Relaxed structures: Si4Ge3Sn

In Si4Ge3Sn, a fraction x of the Sn atoms was replaced by C. Every composition used one cell of 16 atoms with 2 of these sites, and the atoms and the lattice relaxed.

Si4Ge3Sn (Pm), relaxed in PBEsol (GPAW):
{"group": "Pm", "cell": {"a": 6.583, "b": 3.984, "c": 6.908, "beta": 90.09}, "sites": [["Ge", "1a", 0.0696, 0, 0.8341], ["Ge", "1b", 0.0384, 0.5, 0.3341], ["Ge", "1b", 0.571, 0.5, 0.6846], ["Si", "1a", 0.4405, 0, 0.8361], ["Si", "1a", 0.5736, 0, 0.1468], ["Si", "1a", 0.9311, 0, 0.1614], ["Si", "1b", 0.9396, 0.5, 0.6724], ["Sn", "1b", 0.4362, 0.5, 0.3304]]}

Si4Ge3C (Pm), relaxed in PBEsol (GPAW):
{"group": "Pm", "cell": {"a": 6.152, "b": 3.676, "c": 6.466, "beta": 90.6}, "sites": [["C", "1a", 0.4454, 0, 0.6757], ["Ge", "1a", 0.1136, 0, 0.6698], ["Ge", "1a", 0.5487, 0, 0.3732], ["Ge", "1b", 0.0486, 0.5, 0.159], ["Si", "1a", 0.9348, 0, 0.3482], ["Si", "1b", 0.4355, 0.5, 0.1604], ["Si", "1b", 0.5425, 0.5, 0.7987], ["Si", "1b", 0.9309, 0.5, 0.8152]]}
